CuAsTe2 (P-4m2)

CuAsTe2 was modelled from CuAsSe2 (R3m) by relaxing it anew from a structure of space group P-4m2, then replacing Se by Te.

VASP relaxed the cell in PBEsol, with PBE PAW potentials (Cu, As, Te), a 500 eV cutoff, Gaussian smearing of 0.1 eV. A copy was also relaxed with the machine-learned potential PET-OMat-S.

Computing times, on virtual CPUs of a shared server
Method | k-points | One run
PBEsol (VASP) | 9×9×9 | 2.3 min on 1 CPU
rSCAN (VASP) | 9×9×9 | 5 min on 2 CPUs
PET-OMat-S | n/a | under 1 s on 1 CPU
One run is the wall time to compute the 4-atom cell from scratch, at fixed geometry with those k-points, plus any analysis of its bands, orbitals and charges, which differs between methods.

A machine-learned potential finds that this structure, once disturbed, distorts and gains at least 39 meV per atom. The density of states is a broadened average over interpolated bands, and can be 20% or more from the value at the Fermi level itself. The Fermi velocity is from interpolated bands, which at times puts it 10 to 20% too low.

Property | Method and value
Formation energy (eV/atom) | PBEsol gives 0.113, PET-OMat-S gives 0.070
Volume per atom (Å³) | PBEsol gives 27.83, PET-OMat-S gives 28.86
Bulk modulus (GPa) | PET-OMat-S gives 37
Density of states at E_F (states/eV per atom) | PBEsol gives 0.27
Mean Fermi velocity (10⁵ m/s) | PBEsol gives 4.1

It has no band gap in PBEsol, and the states at the Fermi level are mainly Te p and Cu d. Local-orbital PW91 in the program SIESTA has no result, as it relaxes the parent to another structure. Local-orbital PBE in the program CP2K has no result, as it relaxes the parent to another structure.

At 0 K, PET-OMat-S finds it unstable, with imaginary vibration in a supercell of 32 atoms (down to 65i cm⁻¹). In PBEsol it is unstable against its elements.

data_CuAsTe2
_symmetry_space_group_name_H-M 'P-4m2'
_symmetry_Int_Tables_number 115
_cell_length_a 4.645
_cell_length_b 4.645
_cell_length_c 5.158
_cell_angle_alpha 90
_cell_angle_beta 90
_cell_angle_gamma 90
loop_
_atom_site_label
_atom_site_fract_x
_atom_site_fract_y
_atom_site_fract_z
Cu1 0 0 0
As1 0.5 0.5 0.5
Te1 0 0.5 0.2166